Crystal record: ZrHg2Sb (I-4m2)

ZrHg2Sb was modelled from ZrZn2Sb (I-4m2) by replacing Zn by Hg.

The geometry is from PBEsol (VASP, 450 eV cutoff) under symmetry constraints. Values from the hybrid HSE06 (VASP), the machine-learned potential PET-OMAD-S and r2SCAN (VASP) follow a separate relaxation.

Computing times, on virtual CPUs of a shared Intel Xeon server
Method | k-points | One run
PBEsol (VASP) | 10×10×10 | 51 s on 1 CPU
r2SCAN (VASP) | 10×10×10 | 2.4 min on 2 CPUs
MS-PBEl (VASP) | 10×10×10 | 3 min on 2 CPUs
HSEsol (VASP) | 8×8×8 | 11 min on 16 CPUs
HSE06 (VASP) | 8×8×8 | 11 min on 16 CPUs
PET-OMAD-S | n/a | under 1 s on 1 CPU
One run is the wall time to compute the 4-atom cell from scratch, at fixed geometry with those k-points, plus any analysis of its bands, orbitals and charges, which differs between methods. HSEsol (VASP) takes its exact exchange from every second k-point along each axis. HSE06 (VASP) takes its exact exchange from every second k-point along each axis.

The Fermi velocity is from interpolated bands, which at times puts it 10 to 20% too low. HSE06 tends to make a metal's bands too wide and its moments too large, so a GGA is often nearer to measurement. The density of states is a broadened average over interpolated bands, and can be 20% or more from the value at the Fermi level itself.

The crystal is tetragonal, I-4m2 (No. 119), with a = 4.263 Å, c = 9.556 Å. Its sites are Hg 2b (0, 0, 1/2), 2d (1/2, 0, 1/4); Zr 2a (0, 0, 0); Sb 2c (0, 1/2, 1/4).

Property | PBEsol | HSE06 | PET-OMAD-S | r2SCAN
Formation energy (eV/atom) | −0.231 | −0.185 | −0.224 | −0.142
Volume per atom (Å³) | 21.71 | 22.22 | 21.57 | 22.44
Bulk modulus (GPa) | 98 | n/a | 90 | 91
Density of states at E_F (states/eV per atom) | 0.51 | 0.39 | n/a | 0.50
Shear modulus (GPa) | 35 | n/a | 31 | 27
Debye temperature from elasticity (K) | 207 | n/a | 193 | 182
Highest phonon at Γ (cm⁻¹) | 141 | n/a | 138 | 130
Mean Fermi velocity (10⁵ m/s) | 4.5 | 5.7 | n/a | 4.6

It has no band gap in PBEsol, and the states at the Fermi level are mainly Zr d. It has none in HSEsol or HSE06 either.

At 0 K, PBEsol finds no imaginary vibration at the zone centre.